Relaxed structures: HfZrVTe6

In HfZrVTe6, the spins of the V atoms were started parallel, alternating in sign from one plane of V to the next, or absent. Indices refer to the conventional cell of the ordered crystal (Cm). The atoms, the lattice and the sizes of the moments relaxed in each state.

HfZrVTe6 (Cm), spins ferromagnetic, relaxed in r2SCAN+D3(BJ):
{"group": "Cm", "cell": {"a": 14.885, "b": 3.923, "c": 9.447, "beta": 108.24}, "sites": [["Hf", "2a", 0.1639, 0.5, 0.3274], ["Te", "2a", 0.0203, 0, 0.3016], ["Te", "2a", 0.1347, 0.5, 0.0182], ["Te", "2a", 0.189, 0.5, 0.6435], ["Te", "2a", 0.3092, 0, 0.3538], ["Te", "2a", 0.3648, 0, 0.984], ["Te", "2a", 0.482, 0.5, 0.6984], ["V", "2a", 0.4992, 0.5, 0.999], ["Zr", "2a", 0.337, 0, 0.6741]]}

HfZrVTe6 (Cm), spins ferromagnetic, relaxed in rVV10:
{"group": "Cm", "cell": {"a": 15.047, "b": 3.922, "c": 9.575, "beta": 107.88}, "sites": [["Hf", "2a", 0.1637, 0.5, 0.3293], ["Te", "2a", 0.0189, 0, 0.3014], ["Te", "2a", 0.1352, 0.5, 0.0181], ["Te", "2a", 0.1889, 0.5, 0.6448], ["Te", "2a", 0.3103, 0, 0.354], ["Te", "2a", 0.3628, 0, 0.9843], ["Te", "2a", 0.4836, 0.5, 0.6965], ["V", "2a", 0.4983, 0.5, 0.9971], ["Zr", "2a", 0.3384, 0, 0.6744]]}

HfZrVTe6 (Cm), spins alternating (001) planes, relaxed in r2SCAN+D3(BJ):
{"group": "Cm", "cell": {"a": 14.986, "b": 3.869, "c": 9.527, "beta": 108.64}, "sites": [["Hf", "2a", 0.1629, 0.5, 0.3285], ["Te", "2a", 0.0195, 0, 0.3017], ["Te", "2a", 0.1353, 0.5, 0.0196], ["Te", "2a", 0.1904, 0.5, 0.6429], ["Te", "2a", 0.3083, 0, 0.3551], ["Te", "2a", 0.3629, 0, 0.9829], ["Te", "2a", 0.4831, 0.5, 0.6967], ["V", "2a", 0.4986, 0.5, 0.9978], ["Zr", "2a", 0.3391, 0, 0.6747]]}

HfZrVTe6 (Cm), spins alternating (001) planes, relaxed in rVV10:
{"group": "Cm", "cell": {"a": 15.068, "b": 3.916, "c": 9.587, "beta": 108.24}, "sites": [["Hf", "2a", 0.1635, 0.5, 0.329], ["Te", "2a", 0.0187, 0, 0.3012], ["Te", "2a", 0.1353, 0.5, 0.018], ["Te", "2a", 0.1893, 0.5, 0.6445], ["Te", "2a", 0.31, 0, 0.3543], ["Te", "2a", 0.3625, 0, 0.9844], ["Te", "2a", 0.4839, 0.5, 0.6968], ["V", "2a", 0.4981, 0.5, 0.997], ["Zr", "2a", 0.3388, 0, 0.6749]]}

HfZrVTe6 (Cm), spins alternating (010) planes, relaxed in r2SCAN+D3(BJ):
{"group": "Cm", "cell": {"a": 14.994, "b": 3.868, "c": 9.528, "beta": 108.59}, "sites": [["Hf", "2a", 0.337, 0, 0.6717], ["Te", "2a", 0.0172, 0, 0.3033], ["Te", "2a", 0.137, 0.5, 0.0168], ["Te", "2a", 0.1916, 0.5, 0.645], ["Te", "2a", 0.3097, 0, 0.3572], ["Te", "2a", 0.3647, 0, 0.9806], ["Te", "2a", 0.4802, 0.5, 0.6982], ["V", "2a", 0.0014, 0, 0.002], ["Zr", "2a", 0.1612, 0.5, 0.3253]]}

HfZrVTe6 (Cm), spins alternating (010) planes, relaxed in rVV10:
{"group": "Cm", "cell": {"a": 15.079, "b": 3.912, "c": 9.592, "beta": 108.17}, "sites": [["Hf", "2a", 0.1637, 0.5, 0.3288], ["Te", "2a", 0.0188, 0, 0.3013], ["Te", "2a", 0.1353, 0.5, 0.0178], ["Te", "2a", 0.1891, 0.5, 0.6444], ["Te", "2a", 0.3102, 0, 0.3543], ["Te", "2a", 0.3626, 0, 0.9846], ["Te", "2a", 0.4837, 0.5, 0.6969], ["V", "2a", 0.4981, 0.5, 0.9971], ["Zr", "2a", 0.3385, 0, 0.6748]]}

HfZrVTe6 (started in Cm), spins alternating (110) planes, relaxed in r2SCAN+D3(BJ):
18
Lattice="-2.3429 7.3707 0.0097 -0.0048 2.0657 7.4986 9.5209 -0.0586 0.0101" pbc="T T T"
V 0.013 0.014 0
Te 4.403 7.047 0.09
Te 5.24 3.096 1.174
Zr 2.337 2.721 1.271
Te -0.478 2.387 1.367
Te 7.624 5.976 2.401
Hf 4.82 5.602 2.501
Te 1.949 5.27 2.586
V 0.01 1.047 3.749
Te 2.796 1.265 3.685
Te 4.4 8.08 3.839
Te 5.238 4.129 4.924
Zr 2.334 3.754 5.02
Te -0.481 3.42 5.116
Te 7.621 7.009 6.15
Te 1.946 6.303 6.336
Hf 4.817 6.635 6.251
Te 2.794 2.298 7.435

HfZrVTe6 (started in Cm), spins alternating (110) planes, relaxed in rVV10:
18
Lattice="-2.3354 7.4276 0.0087 -0.0022 2.0814 7.5661 9.5679 -0.0344 0.0066" pbc="T T T"
Te 4.443 7.14 0.083
Te 5.292 3.115 1.186
Zr 2.352 2.749 1.281
Te -0.496 2.413 1.379
Te 7.697 6.045 2.417
Hf 4.856 5.658 2.521
Te 1.947 5.332 2.605
Te 2.816 1.261 3.722
V 0.018 1.063 3.784
Te 4.442 8.181 3.866
Te 5.291 4.156 4.969
Zr 2.351 3.79 5.064
Te -0.497 3.455 5.162
Te 7.696 7.085 6.201
Hf 4.855 6.699 6.304
Te 1.946 6.373 6.388
Te 2.815 2.302 7.505
V 0.017 2.103 7.565

HfZrVTe6 (Cm), no spin, relaxed in r2SCAN+D3(BJ):
{"group": "Cm", "cell": {"a": 15.099, "b": 3.835, "c": 9.483, "beta": 109.39}, "sites": [["Hf", "2a", 0.3354, 0, 0.6705], ["Te", "2a", 0.0178, 0, 0.2984], ["Te", "2a", 0.133, 0.5, 0.0152], ["Te", "2a", 0.1903, 0.5, 0.6462], ["Te", "2a", 0.3115, 0, 0.3562], ["Te", "2a", 0.3677, 0, 0.9824], ["Te", "2a", 0.4797, 0.5, 0.7015], ["V", "2a", 0.0013, 0, 0.0021], ["Zr", "2a", 0.1634, 0.5, 0.3275]]}

HfZrVTe6 (Cm), no spin, relaxed in rVV10:
{"group": "Cm", "cell": {"a": 15.146, "b": 3.883, "c": 9.542, "beta": 108.65}, "sites": [["Hf", "2a", 0.3354, 0, 0.6699], ["Te", "2a", 0.0165, 0, 0.3009], ["Te", "2a", 0.135, 0.5, 0.0142], ["Te", "2a", 0.189, 0.5, 0.6471], ["Te", "2a", 0.3121, 0, 0.3542], ["Te", "2a", 0.3662, 0, 0.9834], ["Te", "2a", 0.481, 0.5, 0.7], ["V", "2a", 0.0018, 0, 0.0032], ["Zr", "2a", 0.1629, 0.5, 0.3271]]}
